Monoclinic Si5S6 from first principles

Si5S6 was derived from Sn5Se6 (C2/m) by replacing Sn by Si, then replacing Se by S.

r2SCAN: meta-GGA DFT (VASP), gave the structure
HSE06: hybrid DFT (VASP), at the r2SCAN geometry
PBEsol: plane-wave DFT (VASP), relaxed for itself

Computing times, on virtual CPUs of a shared AMD EPYC server
Method | k-points | One run
r2SCAN (VASP) | 6×6×5 | 5.3 min on 2 CPUs
PBEsol (VASP) | 6×6×5 | 2 min on 1 CPU
r2SCAN-L (VASP) | 6×6×5 | 3.8 min on 1 CPU
HSE06 (VASP) | 6×6×6 | 21 min on 16 CPUs
One run is the wall time to compute the 11-atom cell from scratch, at fixed geometry with those k-points, plus any analysis of its bands, orbitals and charges, which differs between methods. HSE06 (VASP) takes its exact exchange from every second k-point along each axis.

The formation energy's elemental references include the S8 molecule. HSE06 tends to make a metal's bands too wide and its moments too large, so a GGA is often nearer to measurement. The density of states is a broadened average over interpolated bands, and can be 20% or more from the value at the Fermi level itself.

The crystal is monoclinic (C2/m). Its primitive cell in extended XYZ format, in Å:
11
Lattice="3.1128 -5.3764 0.0256 3.1128 5.3764 0.0256 -1.9827 0 5.9408" pbc="T T T"
S -0.071 0 4.371
S 4.314 0 1.621
S 0.973 1.812 1.391
S 3.27 -1.812 4.601
S 3.27 1.812 4.601
S 0.973 -1.812 1.391
Si 0 0 0
Si 3.113 -1.966 0.026
Si 3.113 1.966 0.026
Si 2.121 -3.755 2.996
Si 2.121 3.755 2.996

Property | Method and value
Formation energy (eV/atom) | r2SCAN gives −0.075, PBEsol gives −0.221
Volume per atom (Å³) | r2SCAN gives 18.13, PBEsol gives 16.96
Density of states within 0.4 eV of E_F (states/eV per atom) | r2SCAN gives 0.28, HSE06 gives 0.24, PBEsol gives 0.29

It has no band gap in r2SCAN, and the states at the Fermi level are mainly S p and Si s. It has none in HSE06 either. The machine-learned potential SevenNet-0 has no result, as it relaxes the parent to another structure.